Relaxed structures: W2Co2CuAl3

Hydrostatic pressure was applied to W2Co2CuAl3. The atoms and the lattice relaxed at each pressure.

W2Co2CuAl3 (Pmmm), unstable to distortion according to a learned potential, relaxed in r2SCAN (GPAW):
{"group": "Pmmm", "cell": {"a": 3.621, "b": 3.972, "c": 7.338}, "sites": [["Al", "1f", 0.5, 0.5, 0], ["Al", "2s", 0.5, 0, 0.26], ["Co", "2r", 0, 0.5, 0.2575], ["Cu", "1c", 0, 0, 0.5], ["W", "1a", 0, 0, 0], ["W", "1h", 0.5, 0.5, 0.5]]}

W2Co2CuAl3 (Pmmm), unstable to distortion according to a learned potential, relaxed in PBEsol (SIESTA):
{"group": "Pmmm", "cell": {"a": 3.614, "b": 3.963, "c": 7.326}, "sites": [["Al", "1f", 0.5, 0.5, 0], ["Al", "2s", 0.5, 0, 0.2599], ["Co", "2r", 0, 0.5, 0.2571], ["Cu", "1c", 0, 0, 0.5], ["W", "1a", 0, 0, 0], ["W", "1h", 0.5, 0.5, 0.5]]}

W2Co2CuAl3 (Pmmm), at 4 GPa, relaxed in PBE (VASP):
{"group": "Pmmm", "cell": {"a": 3.618, "b": 3.974, "c": 7.336}, "sites": [["Al", "1f", 0.5, 0.5, 0], ["Al", "2s", 0.5, 0, 0.2602], ["Co", "2r", 0, 0.5, 0.2549], ["Cu", "1c", 0, 0, 0.5], ["W", "1a", 0, 0, 0], ["W", "1h", 0.5, 0.5, 0.5]]}

W2Co2CuAl3 (Pmmm), at 4 GPa, relaxed in PBEsol (SIESTA):
{"group": "Pmmm", "cell": {"a": 3.599, "b": 3.937, "c": 7.266}, "sites": [["Al", "1f", 0.5, 0.5, 0], ["Al", "2s", 0.5, 0, 0.2599], ["Co", "2r", 0, 0.5, 0.2562], ["Cu", "1c", 0, 0, 0.5], ["W", "1a", 0, 0, 0], ["W", "1h", 0.5, 0.5, 0.5]]}

W2Co2CuAl3 (Pmmm), at 8 GPa, relaxed in PBE (VASP):
{"group": "Pmmm", "cell": {"a": 3.597, "b": 3.948, "c": 7.288}, "sites": [["Al", "1f", 0.5, 0.5, 0], ["Al", "2s", 0.5, 0, 0.2601], ["Co", "2r", 0, 0.5, 0.2544], ["Cu", "1c", 0, 0, 0.5], ["W", "1a", 0, 0, 0], ["W", "1h", 0.5, 0.5, 0.5]]}

W2Co2CuAl3 (Pmmm), at 8 GPa, relaxed in PBEsol (SIESTA):
{"group": "Pmmm", "cell": {"a": 3.584, "b": 3.912, "c": 7.216}, "sites": [["Al", "1f", 0.5, 0.5, 0], ["Al", "2s", 0.5, 0, 0.2599], ["Co", "2r", 0, 0.5, 0.2557], ["Cu", "1c", 0, 0, 0.5], ["W", "1a", 0, 0, 0], ["W", "1h", 0.5, 0.5, 0.5]]}

W2Co2CuAl3 (Pmmm), at 12 GPa, relaxed in PBE (VASP):
{"group": "Pmmm", "cell": {"a": 3.579, "b": 3.924, "c": 7.241}, "sites": [["Al", "1f", 0.5, 0.5, 0], ["Al", "2s", 0.5, 0, 0.2601], ["Co", "2r", 0, 0.5, 0.2539], ["Cu", "1c", 0, 0, 0.5], ["W", "1a", 0, 0, 0], ["W", "1h", 0.5, 0.5, 0.5]]}

W2Co2CuAl3 (Pmmm), at 12 GPa, relaxed in r2SCAN (GPAW):
{"group": "Pmmm", "cell": {"a": 3.566, "b": 3.901, "c": 7.193}, "sites": [["Al", "1f", 0.5, 0.5, 0], ["Al", "2s", 0.5, 0, 0.2599], ["Co", "2r", 0, 0.5, 0.2555], ["Cu", "1c", 0, 0, 0.5], ["W", "1a", 0, 0, 0], ["W", "1h", 0.5, 0.5, 0.5]]}

W2Co2CuAl3 (Pmmm), at 12 GPa, relaxed in PBEsol (SIESTA):
{"group": "Pmmm", "cell": {"a": 3.562, "b": 3.891, "c": 7.183}, "sites": [["Al", "1f", 0.5, 0.5, 0], ["Al", "2s", 0.5, 0, 0.2598], ["Co", "2r", 0, 0.5, 0.2555], ["Cu", "1c", 0, 0, 0.5], ["W", "1a", 0, 0, 0], ["W", "1h", 0.5, 0.5, 0.5]]}
